Relaxed structures: Mn3TeO6

Biaxial strain was applied to Mn3TeO6 in the (11-20) plane. Positive strain is tensile. The atoms and the rest of the lattice relaxed, so that the only stress is the imposed one.

Mn3TeO6 (R-3), -0.75% biaxial strain in the (11-20) plane, spin-polarized, not the ground state, relaxed in r2SCAN (VASP):
{"group": "P-1", "cell": {"a": 6.185, "b": 6.221, "c": 6.242, "alpha": 91.5, "beta": 90.55, "gamma": 90.75}, "sites": [["Mn", "2i", 0.0531, 0.7498, 0.5597], ["Mn", "2i", 0.2507, 0.4394, 0.9479], ["Mn", "2i", 0.4388, 0.9471, 0.2515], ["O", "2i", 0.0467, 0.7047, 0.913], ["O", "2i", 0.0846, 0.9548, 0.294], ["O", "2i", 0.2043, 0.4322, 0.5696], ["O", "2i", 0.2964, 0.0863, 0.9555], ["O", "2i", 0.4282, 0.796, 0.5661], ["O", "2i", 0.4331, 0.5665, 0.2061], ["Te", "1a", 0, 0, 0], ["Te", "1h", 0.5, 0.5, 0.5]]}

Mn3TeO6 (R-3), -0.75% biaxial strain in the (11-20) plane, spin-polarized, not the ground state, relaxed in PBEsol (VASP):
{"group": "P-1", "cell": {"a": 6.171, "b": 6.207, "c": 6.232, "alpha": 91.29, "beta": 90.3, "gamma": 90.52}, "sites": [["Mn", "2i", 0.0517, 0.7492, 0.5592], ["Mn", "2i", 0.2516, 0.4398, 0.9501], ["Mn", "2i", 0.4396, 0.9495, 0.2523], ["O", "2i", 0.0459, 0.7, 0.911], ["O", "2i", 0.087, 0.9559, 0.2985], ["O", "2i", 0.2, 0.4321, 0.5715], ["O", "2i", 0.3011, 0.0886, 0.9564], ["O", "2i", 0.4247, 0.8002, 0.5656], ["O", "2i", 0.4339, 0.5688, 0.202], ["Te", "1a", 0, 0, 0], ["Te", "1h", 0.5, 0.5, 0.5]]}

Mn3TeO6 (R-3), -1.5% biaxial strain in the (11-20) plane, spin-polarized, not the ground state, relaxed in r2SCAN (VASP):
{"group": "P-1", "cell": {"a": 6.138, "b": 6.214, "c": 6.25, "alpha": 92.35, "beta": 90.45, "gamma": 90.85}, "sites": [["Mn", "2i", 0.0544, 0.7507, 0.5586], ["Mn", "2i", 0.25, 0.4389, 0.9468], ["Mn", "2i", 0.4385, 0.9458, 0.2517], ["O", "2i", 0.048, 0.7046, 0.9112], ["O", "2i", 0.0842, 0.9552, 0.2932], ["O", "2i", 0.2038, 0.4303, 0.5708], ["O", "2i", 0.2979, 0.0876, 0.9567], ["O", "2i", 0.4258, 0.7966, 0.5663], ["O", "2i", 0.4315, 0.5638, 0.2073], ["Te", "1a", 0, 0, 0], ["Te", "1h", 0.5, 0.5, 0.5]]}

Mn3TeO6 (R-3), -1.5% biaxial strain in the (11-20) plane, spin-polarized, not the ground state, relaxed in PBEsol (VASP):
{"group": "P-1", "cell": {"a": 6.125, "b": 6.199, "c": 6.244, "alpha": 92.17, "beta": 90.18, "gamma": 90.63}, "sites": [["Mn", "2i", 0.0536, 0.7504, 0.5584], ["Mn", "2i", 0.2509, 0.4395, 0.9487], ["Mn", "2i", 0.4391, 0.9476, 0.2524], ["O", "2i", 0.0472, 0.6998, 0.909], ["O", "2i", 0.0867, 0.9561, 0.2974], ["O", "2i", 0.1995, 0.4297, 0.5726], ["O", "2i", 0.3025, 0.0901, 0.9574], ["O", "2i", 0.4217, 0.8009, 0.5662], ["O", "2i", 0.4322, 0.5665, 0.2034], ["Te", "1a", 0, 0, 0], ["Te", "1h", 0.5, 0.5, 0.5]]}

Mn3TeO6 (R-3), -2.25% biaxial strain in the (11-20) plane, spin-polarized, not the ground state, relaxed in r2SCAN (VASP):
{"group": "P-1", "cell": {"a": 6.091, "b": 6.209, "c": 6.258, "alpha": 93.22, "beta": 90.33, "gamma": 90.96}, "sites": [["Mn", "2i", 0.0558, 0.7515, 0.5577], ["Mn", "2i", 0.2492, 0.4382, 0.9455], ["Mn", "2i", 0.4379, 0.9438, 0.2519], ["O", "2i", 0.0494, 0.7044, 0.9094], ["O", "2i", 0.0835, 0.9556, 0.2925], ["O", "2i", 0.2032, 0.4288, 0.5722], ["O", "2i", 0.2994, 0.089, 0.958], ["O", "2i", 0.4241, 0.7973, 0.5667], ["O", "2i", 0.4297, 0.5613, 0.2085], ["Te", "1a", 0, 0, 0], ["Te", "1h", 0.5, 0.5, 0.5]]}

Mn3TeO6 (R-3), -2.25% biaxial strain in the (11-20) plane, spin-polarized, not the ground state, relaxed in PBEsol (VASP):
{"group": "P-1", "cell": {"a": 6.078, "b": 6.194, "c": 6.256, "alpha": 93.06, "beta": 90.06, "gamma": 90.75}, "sites": [["Mn", "2i", 0.0549, 0.7516, 0.5576], ["Mn", "2i", 0.2502, 0.4393, 0.9472], ["Mn", "2i", 0.4386, 0.9455, 0.2524], ["O", "2i", 0.0486, 0.6997, 0.907], ["O", "2i", 0.0863, 0.9563, 0.2964], ["O", "2i", 0.1989, 0.4279, 0.5741], ["O", "2i", 0.3039, 0.0919, 0.9585], ["O", "2i", 0.4196, 0.8016, 0.5667], ["O", "2i", 0.4304, 0.564, 0.2048], ["Te", "1a", 0, 0, 0], ["Te", "1h", 0.5, 0.5, 0.5]]}

Mn3TeO6 (R-3), -2.25% biaxial strain in the (11-20) plane, other dimensions held, spin-polarized, not the ground state, relaxed in r2SCAN (VASP):
{"group": "P-1", "cell": {"a": 6.091, "b": 6.163, "c": 6.163, "alpha": 91.96, "beta": 90.65, "gamma": 90.65}, "sites": [["Mn", "2i", 0.0548, 0.75, 0.5594], ["Mn", "2i", 0.2499, 0.4375, 0.9453], ["Mn", "2i", 0.4381, 0.9445, 0.2516], ["O", "2i", 0.048, 0.7037, 0.911], ["O", "2i", 0.0852, 0.9542, 0.2955], ["O", "2i", 0.2041, 0.4271, 0.5739], ["O", "2i", 0.2984, 0.0877, 0.9561], ["O", "2i", 0.4248, 0.7961, 0.5718], ["O", "2i", 0.4265, 0.5693, 0.2064], ["Te", "1a", 0, 0, 0], ["Te", "1h", 0.5, 0.5, 0.5]]}

Mn3TeO6 (R-3), -2.25% biaxial strain in the (11-20) plane, other dimensions held, spin-polarized, not the ground state, relaxed in PBEsol (VASP):
{"group": "P-1", "cell": {"a": 6.078, "b": 6.149, "c": 6.149, "alpha": 91.71, "beta": 90.41, "gamma": 90.41}, "sites": [["Mn", "2i", 0.0534, 0.7493, 0.5593], ["Mn", "2i", 0.2509, 0.438, 0.9469], ["Mn", "2i", 0.4388, 0.9458, 0.2528], ["O", "2i", 0.0472, 0.6992, 0.9084], ["O", "2i", 0.0879, 0.9547, 0.2999], ["O", "2i", 0.2002, 0.4258, 0.5774], ["O", "2i", 0.3028, 0.0904, 0.9568], ["O", "2i", 0.4206, 0.8, 0.5727], ["O", "2i", 0.4257, 0.5729, 0.2026], ["Te", "1a", 0, 0, 0], ["Te", "1h", 0.5, 0.5, 0.5]]}
